Relaxed structures: FeCo3Al2

In FeCo3Al2, a fraction x of the Co atoms was replaced by Mn. Every composition used one cell of 12 atoms with 6 of these sites, and the atoms and the lattice relaxed.

FeCo3Al2 (P4/mmm), spin-polarized, relaxed in HSE06:
{"group": "P4/mmm", "cell": {"a": 2.856, "c": 8.569}, "sites": [["Al", "2g", 0, 0, 0.3339], ["Co", "1d", 0.5, 0.5, 0.5], ["Co", "2h", 0.5, 0.5, 0.1633], ["Fe", "1a", 0, 0, 0]]}

FeCo3Al2 (P4/mmm), spin-polarized, relaxed in HSEsol:
{"group": "P4/mmm", "cell": {"a": 2.827, "c": 8.475}, "sites": [["Al", "2g", 0, 0, 0.3333], ["Co", "1d", 0.5, 0.5, 0.5], ["Co", "2h", 0.5, 0.5, 0.1624], ["Fe", "1a", 0, 0, 0]]}

Fe2MnCo5Al4 (I4/mmm), spin-polarized, relaxed in PBEsol:
{"group": "I4/mmm", "cell": {"a": 3.993, "c": 17.11}, "sites": [["Al", "8g", 0, 0.5, 0.0862], ["Co", "2a", 0, 0, 0], ["Co", "4e", 0, 0, 0.1716], ["Co", "4e", 0, 0, 0.3292], ["Fe", "4d", 0, 0.5, 0.25], ["Mn", "2b", 0, 0, 0.5]]}

Fe2MnCo5Al4 (I4/mmm), spin-polarized, relaxed in r2SCAN+rVV10:
{"group": "I4/mmm", "cell": {"a": 4.036, "c": 17.382}, "sites": [["Al", "8g", 0, 0.5, 0.0898], ["Co", "2a", 0, 0, 0], ["Co", "4e", 0, 0, 0.1719], ["Co", "4e", 0, 0, 0.3291], ["Fe", "4d", 0, 0.5, 0.25], ["Mn", "2b", 0, 0, 0.5]]}

FeMn2CoAl2 (I4/mmm), spin-polarized, relaxed in PBEsol:
{"group": "I4/mmm", "cell": {"a": 3.968, "c": 17.679}, "sites": [["Al", "8g", 0, 0.5, 0.0909], ["Co", "4e", 0, 0, 0.3283], ["Fe", "4d", 0, 0.5, 0.25], ["Mn", "2a", 0, 0, 0], ["Mn", "2b", 0, 0, 0.5], ["Mn", "4e", 0, 0, 0.1785]]}

FeMn2CoAl2 (I4/mmm), spin-polarized, relaxed in r2SCAN+rVV10:
{"group": "I4/mmm", "cell": {"a": 4.145, "c": 17.848}, "sites": [["Al", "8g", 0, 0.5, 0.0897], ["Co", "4e", 0, 0, 0.3226], ["Fe", "4d", 0, 0.5, 0.25], ["Mn", "2a", 0, 0, 0], ["Mn", "2b", 0, 0, 0.5], ["Mn", "4e", 0, 0, 0.1695]]}

FeMn2CoAl2 (I4/mmm), spin-polarized, relaxed in HSE06:
{"group": "I4/mmm", "cell": {"a": 4.184, "c": 19.001}, "sites": [["Al", "8g", 0, 0.5, 0.0896], ["Co", "4e", 0, 0, 0.3213], ["Fe", "4d", 0, 0.5, 0.25], ["Mn", "2a", 0, 0, 0], ["Mn", "2b", 0, 0, 0.5], ["Mn", "4e", 0, 0, 0.1681]]}

FeMn2CoAl2 (I4/mmm), spin-polarized, relaxed in HSEsol:
{"group": "I4/mmm", "cell": {"a": 4.145, "c": 18.701}, "sites": [["Al", "8g", 0, 0.5, 0.0896], ["Co", "4e", 0, 0, 0.3207], ["Fe", "4d", 0, 0.5, 0.25], ["Mn", "2a", 0, 0, 0], ["Mn", "2b", 0, 0, 0.5], ["Mn", "4e", 0, 0, 0.1684]]}

Fe2Mn5CoAl4 (I4mm), spin-polarized, relaxed in PBEsol (doubtful):
{"group": "I4mm", "cell": {"a": 4.007, "c": 17.558}, "sites": [["Al", "4b", 0, 0.5, 0.1591], ["Al", "4b", 0, 0.5, 0.3387], ["Co", "2a", 0, 0, 0.5785], ["Fe", "4b", 0, 0.5, 0.4996], ["Mn", "2a", 0, 0, 0.0731], ["Mn", "2a", 0, 0, 0.2486], ["Mn", "2a", 0, 0, 0.4286], ["Mn", "2a", 0, 0, 0.7495], ["Mn", "2a", 0, 0, 0.927]]}

Fe2Mn5CoAl4 (I4mm), spin-polarized, relaxed in r2SCAN+rVV10:
{"group": "I4mm", "cell": {"a": 4.194, "c": 17.796}, "sites": [["Al", "4b", 0, 0.5, 0.1588], ["Al", "4b", 0, 0.5, 0.3362], ["Co", "2a", 0, 0, 0.5756], ["Fe", "4b", 0, 0.5, 0.0052], ["Mn", "2a", 0, 0, 0.0809], ["Mn", "2a", 0, 0, 0.2487], ["Mn", "2a", 0, 0, 0.4228], ["Mn", "2a", 0, 0, 0.7476], ["Mn", "2a", 0, 0, 0.9241]]}

FeMn3Al2 (P4/mmm), spin-polarized, relaxed in r2SCAN (doubtful: two programs disagree under PBEsol):
{"group": "P4/mmm", "cell": {"a": 3.014, "c": 8.872}, "sites": [["Al", "2g", 0, 0, 0.3246], ["Fe", "1a", 0, 0, 0], ["Mn", "1d", 0.5, 0.5, 0.5], ["Mn", "2h", 0.5, 0.5, 0.1555]]}

FeMn3Al2 (P4/mmm), spin-polarized, relaxed in PBEsol (doubtful: two programs disagree under PBEsol):
{"group": "P4/mmm", "cell": {"a": 2.829, "c": 8.785}, "sites": [["Al", "2g", 0, 0, 0.3185], ["Fe", "1a", 0, 0, 0], ["Mn", "1d", 0.5, 0.5, 0.5], ["Mn", "2h", 0.5, 0.5, 0.1464]]}

FeMn3Al2 (P4/mmm), spin-polarized, relaxed in r2SCAN+rVV10:
{"group": "P4/mmm", "cell": {"a": 3.006, "c": 8.841}, "sites": [["Al", "2g", 0, 0, 0.3245], ["Fe", "1a", 0, 0, 0], ["Mn", "1d", 0.5, 0.5, 0.5], ["Mn", "2h", 0.5, 0.5, 0.1554]]}

FeMn3Al2 (P4/mmm), spin-polarized, relaxed in HSE06:
{"group": "P4/mmm", "cell": {"a": 3.153, "c": 9.099}, "sites": [["Al", "2g", 0, 0, 0.325], ["Fe", "1a", 0, 0, 0], ["Mn", "1d", 0.5, 0.5, 0.5], ["Mn", "2h", 0.5, 0.5, 0.1552]]}

FeMn3Al2 (P4/mmm), spin-polarized, relaxed in HSEsol:
{"group": "P4/mmm", "cell": {"a": 3.097, "c": 9.0}, "sites": [["Al", "2g", 0, 0, 0.3242], ["Fe", "1a", 0, 0, 0], ["Mn", "1d", 0.5, 0.5, 0.5], ["Mn", "2h", 0.5, 0.5, 0.1543]]}
